Computed properties of YInN2 (I41/amd)

YInN2 was derived from YScN2 (I41/amd; itself made from ScN by substitution) by replacing Sc by In.

Structure relaxed by PBE in the program Quantum ESPRESSO. Also run on that structure: LAK (VASP). Relaxed separately: the machine-learned potential PET-OMat-S+D3(BJ) and LDA (VASP).

Computing times, on virtual CPUs of a shared server
Method | k-points | One run
PBE (Quantum ESPRESSO) | 7×7×7 | 2.6 min on 2 CPUs
LDA (VASP) | 7×7×7 | not given
LAK (VASP) | 7×7×7 | not given
PET-OMat-S+D3(BJ) | n/a | under 1 s on 1 CPU
One run is the wall time to compute the 8-atom cell from scratch, at fixed geometry with those k-points, plus any analysis of its bands, orbitals and charges, which differs between methods.

In PBE, the valence edge lies off the points of symmetry and was only roughly located, which at times puts the hole mass 10% or more off.

The crystal is tetragonal (I41/amd). Its primitive cell in POSCAR format:
YInN2
1.0
-2.4432 2.4432 4.6755
2.4432 -2.4432 4.6755
2.4432 2.4432 -4.6755
N In Y
4 2 2
Direct
0.4968 0.9968 0.5
0.0032 0.5032 0.5
0.7468 0.7468 0
0.2532 0.2532 0
0.25 0.75 0.5
0.5 0.5 0
0.75 0.25 0.5
0 0 0

Y has 6 N at 2.37 to 2.44 Å; In has 6 N at 2.31 to 2.44 Å.

Property | Method and value
Band gap (eV) | PBE gives 1.13, LAK gives 1.82, LDA gives 1.41
Formation energy (eV/atom) | PBE gives −0.703, PET-OMat-S+D3(BJ) gives −0.908, LDA gives −1.054
Volume per atom (Å³) | PBE gives 13.95, PET-OMat-S+D3(BJ) gives 13.63, LDA gives 13.21
Bulk modulus (GPa) | PET-OMat-S+D3(BJ) gives 164
Harmonic-mean electron mass (m_e) | PBE gives 0.170, LAK gives 0.210, LDA gives 0.196
Harmonic-mean hole mass (m_e) | PBE gives 0.64, LAK gives 0.66, LDA gives 0.61
Shear modulus (GPa) | PET-OMat-S+D3(BJ) gives 97
Debye temperature from elasticity (K) | PET-OMat-S+D3(BJ) gives 513

In PBE the gap is indirect; the valence edge is mainly N p; the conduction edge is mainly N s, In s and N p.

At 0 K, PBE finds no imaginary vibration at the zone centre.